Relaxed structures: MgCdSSe

Films of MgCdSSe with (110) faces were cut to different thicknesses. Each has the bulk's composition, and bare surfaces. Indices refer to the conventional cell of the ordered crystal (P4/mmm). The in-plane lattice was held at the bulk's, and all atoms relaxed.

MgCdSSe (P4/mmm), relaxed in HSE06:
{"group": "P4/mmm", "cell": {"a": 3.878, "c": 5.468}, "sites": [["Cd", "1a", 0, 0, 0], ["Mg", "1d", 0.5, 0.5, 0.5], ["S", "1b", 0, 0, 0.5], ["Se", "1c", 0.5, 0.5, 0]]}

The (110) surface of MgCdSSe (P4/mmm), 8.2 Å film, relaxed in HSE06:
12
Lattice="5.4679 0 0 0 5.484 0 0 0 18.44" pbc="T T F"
Se 0 0 6.278
Cd 0 2.742 6.477
S 2.734 2.742 6.621
Mg 2.734 0 6.749
Cd 0 0 9.22
S 2.734 0 9.22
Se 0 2.742 9.22
Mg 2.734 2.742 9.22
Mg 2.734 0 11.691
S 2.734 2.742 11.819
Cd 0 2.742 11.963
Se 0 0 12.162

The (110) surface of MgCdSSe (P4/mmm), 8.2 Å film, relaxed in PBEsol:
12
Lattice="5.4467 0 0 0 5.4398 0 0 0 18.44" pbc="T T F"
Se 0 0 6.312
Cd 0 2.72 6.497
S 2.723 2.72 6.615
Mg 2.723 0 6.751
Cd 0 0 9.22
S 2.723 0 9.22
Se 0 2.72 9.22
Mg 2.723 2.72 9.22
Mg 2.723 0 11.689
S 2.723 2.72 11.825
Cd 0 2.72 11.943
Se 0 0 12.128

The (110) surface of MgCdSSe (P4/mmm), 8.2 Å film, relaxed in r2SCAN:
12
Lattice="5.4737 0 0 0 5.4884 0 0 0 18.44" pbc="T T F"
Se 0 0 6.276
Cd 0 2.744 6.476
S 2.737 2.744 6.613
Mg 2.737 0 6.74
Cd 0 0 9.22
S 2.737 0 9.22
Se 0 2.744 9.22
Mg 2.737 2.744 9.22
Mg 2.737 0 11.7
S 2.737 2.744 11.827
Cd 0 2.744 11.965
Se 0 0 12.164

The (110) surface of MgCdSSe (P4/mmm), 10.9 Å film, relaxed in HSE06:
16
Lattice="5.4679 0 0 0 5.484 0 0 0 21.1601" pbc="T T F"
Se 0 0 6.191
Cd 0 2.742 6.545
S 2.734 2.742 6.646
Mg 2.734 0 6.795
Cd 0 0 9.005
Mg 2.734 2.742 9.211
S 2.734 0 9.274
Se 0 2.742 9.285
Se 0 0 11.876
Mg 2.734 0 11.949
S 2.734 2.742 11.886
Cd 0 2.742 12.155
Mg 2.734 2.742 14.365
S 2.734 0 14.514
Cd 0 0 14.616
Se 0 2.742 14.969

The (110) surface of MgCdSSe (P4/mmm), 10.9 Å film, relaxed in PBEsol:
16
Lattice="5.4467 0 0 0 5.4398 0 0 0 21.1601" pbc="T T F"
Se 0 0 6.207
Cd 0 2.72 6.593
S 2.723 2.72 6.659
Mg 2.723 0 6.803
Cd 0 0 8.996
Mg 2.723 2.72 9.227
S 2.723 0 9.283
Se 0 2.72 9.313
Se 0 0 11.847
Mg 2.723 0 11.933
S 2.723 2.72 11.877
Cd 0 2.72 12.164
Mg 2.723 2.72 14.357
S 2.723 0 14.501
Cd 0 0 14.567
Se 0 2.72 14.953

The (110) surface of MgCdSSe (P4/mmm), 10.9 Å film, relaxed in r2SCAN:
16
Lattice="5.4737 0 0 0 5.4884 0 0 0 21.1601" pbc="T T F"
Se 0 0 6.195
Cd 0 2.744 6.537
S 2.737 2.744 6.638
Mg 2.737 0 6.782
Cd 0 0 9.018
Mg 2.737 2.744 9.213
S 2.737 0 9.27
Se 0 2.744 9.279
Se 0 0 11.881
Mg 2.737 0 11.947
S 2.737 2.744 11.89
Cd 0 2.744 12.142
Mg 2.737 2.744 14.378
S 2.737 0 14.522
Cd 0 0 14.623
Se 0 2.744 14.965

The (110) surface of MgCdSSe (P4/mmm), 13.6 Å film, relaxed in HSE06:
20
Lattice="5.4679 0 0 0 5.484 0 0 0 23.8801" pbc="T T F"
Se 0 0 6.217
Cd 0 2.742 6.461
S 2.734 2.742 6.657
Mg 2.734 0 6.819
Cd 0 0 9.066
Se 0 2.742 9.2
S 2.734 0 9.3
Mg 2.734 2.742 9.252
Se 0 0 11.94
Mg 2.734 0 11.94
Cd 0 2.742 11.94
S 2.734 2.742 11.94
S 2.734 0 14.58
Mg 2.734 2.742 14.629
Se 0 2.742 14.68
Cd 0 0 14.814
Mg 2.734 0 17.061
S 2.734 2.742 17.223
Cd 0 2.742 17.419
Se 0 0 17.663

The (110) surface of MgCdSSe (P4/mmm), 13.6 Å film, relaxed in PBEsol:
20
Lattice="5.4467 0 0 0 5.4398 0 0 0 23.8801" pbc="T T F"
Se 0 0 6.255
Cd 0 2.72 6.5
S 2.723 2.72 6.674
Mg 2.723 0 6.84
Cd 0 0 9.078
Se 0 2.72 9.219
S 2.723 0 9.322
Mg 2.723 2.72 9.271
Se 0 0 11.94
Mg 2.723 0 11.94
Cd 0 2.72 11.94
S 2.723 2.72 11.94
S 2.723 0 14.558
Mg 2.723 2.72 14.609
Se 0 2.72 14.661
Cd 0 0 14.802
Mg 2.723 0 17.04
S 2.723 2.72 17.206
Cd 0 2.72 17.38
Se 0 0 17.625

The (110) surface of MgCdSSe (P4/mmm), 13.6 Å film, relaxed in r2SCAN:
20
Lattice="5.4737 0 0 0 5.4884 0 0 0 23.8801" pbc="T T F"
Se 0 0 6.216
Cd 0 2.744 6.459
S 2.737 2.744 6.644
Mg 2.737 0 6.802
Cd 0 0 9.071
Se 0 2.744 9.2
Mg 2.737 2.744 9.247
S 2.737 0 9.291
Se 0 0 11.94
Mg 2.737 0 11.94
Cd 0 2.744 11.94
S 2.737 2.744 11.94
S 2.737 0 14.589
Mg 2.737 2.744 14.633
Se 0 2.744 14.68
Cd 0 0 14.809
Mg 2.737 0 17.078
S 2.737 2.744 17.236
Cd 0 2.744 17.421
Se 0 0 17.664

The (110) surface of MgCdSSe (P4/mmm), 16.3 Å film, relaxed in HSE06:
24
Lattice="5.4679 0 0 0 5.484 0 0 0 26.6001" pbc="T T F"
Se 0 0 6.184
Cd 0 2.742 6.479
S 2.734 2.742 6.664
Mg 2.734 0 6.817
Cd 0 0 9.003
Se 0 2.742 9.219
S 2.734 0 9.298
Mg 2.734 2.742 9.258
Se 0 0 11.862
Mg 2.734 0 11.99
Cd 0 2.742 11.989
S 2.734 2.742 11.962
Cd 0 0 14.611
S 2.734 0 14.638
Mg 2.734 2.742 14.61
Se 0 2.742 14.738
Mg 2.734 0 17.342
S 2.734 2.742 17.302
Se 0 0 17.381
Cd 0 2.742 17.597
Mg 2.734 2.742 19.783
S 2.734 0 19.936
Cd 0 0 20.121
Se 0 2.742 20.416

The (110) surface of MgCdSSe (P4/mmm), 16.3 Å film, relaxed in PBEsol:
24
Lattice="5.4467 0 0 0 5.4398 0 0 0 26.6001" pbc="T T F"
Se 0 0 6.22
Cd 0 2.72 6.539
S 2.723 2.72 6.7
Mg 2.723 0 6.848
Cd 0 0 9.014
S 2.723 0 9.331
Se 0 2.72 9.259
Mg 2.723 2.72 9.296
Se 0 0 11.854
Mg 2.723 0 11.992
Cd 0 2.72 12.013
S 2.723 2.72 11.974
Cd 0 0 14.587
S 2.723 0 14.626
Mg 2.723 2.72 14.608
Se 0 2.72 14.746
Se 0 0 17.341
Mg 2.723 0 17.305
S 2.723 2.72 17.269
Cd 0 2.72 17.586
Mg 2.723 2.72 19.752
S 2.723 0 19.901
Cd 0 0 20.061
Se 0 2.72 20.38

The (110) surface of MgCdSSe (P4/mmm), 16.3 Å film, relaxed in r2SCAN:
24
Lattice="5.4737 0 0 0 5.4884 0 0 0 26.6001" pbc="T T F"
Se 0 0 6.186
Cd 0 2.744 6.474
S 2.737 2.744 6.65
Mg 2.737 0 6.8
Cd 0 0 9.013
Se 0 2.744 9.215
S 2.737 0 9.29
Mg 2.737 2.744 9.253
Se 0 0 11.868
Mg 2.737 0 11.984
Cd 0 2.744 11.981
S 2.737 2.744 11.959
Cd 0 0 14.619
S 2.737 0 14.641
Mg 2.737 2.744 14.616
Se 0 2.744 14.732
Mg 2.737 0 17.347
S 2.737 2.744 17.31
Se 0 0 17.385
Cd 0 2.744 17.587
Mg 2.737 2.744 19.8
S 2.737 0 19.95
Cd 0 0 20.126
Se 0 2.744 20.414
